Relaxed structures: LiPdGa2

In LiPdGa2, one Pd atom in 8 was replaced by Co, Cu or Au. All runs used one cell of 32 atoms, in which the atoms and the lattice relaxed.

LiPdGa2 (Fm-3m), relaxed in PBEsol (GPAW):
{"group": "Fm-3m", "cell": {"a": 6.096}, "sites": [["Ga", "8c", 0.25, 0.25, 0.25], ["Li", "4b", 0, 0, 0.5], ["Pd", "4a", 0, 0, 0]]}

Co substituting for Pd in LiPdGa2 (Fm-3m), 1 in 8, relaxed in PBEsol (GPAW):
{"group": "Fm-3m", "cell": {"a": 12.126}, "sites": [["Co", "4a", 0, 0, 0], ["Ga", "32f", 0.12, 0.12, 0.12], ["Ga", "32f", 0.1252, 0.1252, 0.3748], ["Li", "8c", 0.25, 0.25, 0.25], ["Li", "24e", 0, 0, 0.2523], ["Pd", "4b", 0, 0, 0.5], ["Pd", "24d", 0, 0.25, 0.25]]}

Cu substituting for Pd in LiPdGa2 (Fm-3m), 1 in 8, relaxed in PBEsol (GPAW):
{"group": "Fm-3m", "cell": {"a": 12.176}, "sites": [["Cu", "4a", 0, 0, 0], ["Ga", "32f", 0.1239, 0.1239, 0.1239], ["Ga", "32f", 0.125, 0.125, 0.375], ["Li", "8c", 0.25, 0.25, 0.25], ["Li", "24e", 0, 0, 0.2515], ["Pd", "4b", 0, 0, 0.5], ["Pd", "24d", 0, 0.25, 0.25]]}

Au substituting for Pd in LiPdGa2 (Fm-3m), 1 in 8, relaxed in PBEsol (GPAW):
{"group": "Fm-3m", "cell": {"a": 12.241}, "sites": [["Au", "4a", 0, 0, 0], ["Ga", "32f", 0.1246, 0.1246, 0.3754], ["Ga", "32f", 0.1281, 0.1281, 0.1281], ["Li", "8c", 0.25, 0.25, 0.25], ["Li", "24e", 0, 0, 0.2488], ["Pd", "4b", 0, 0, 0.5], ["Pd", "24d", 0, 0.25, 0.25]]}
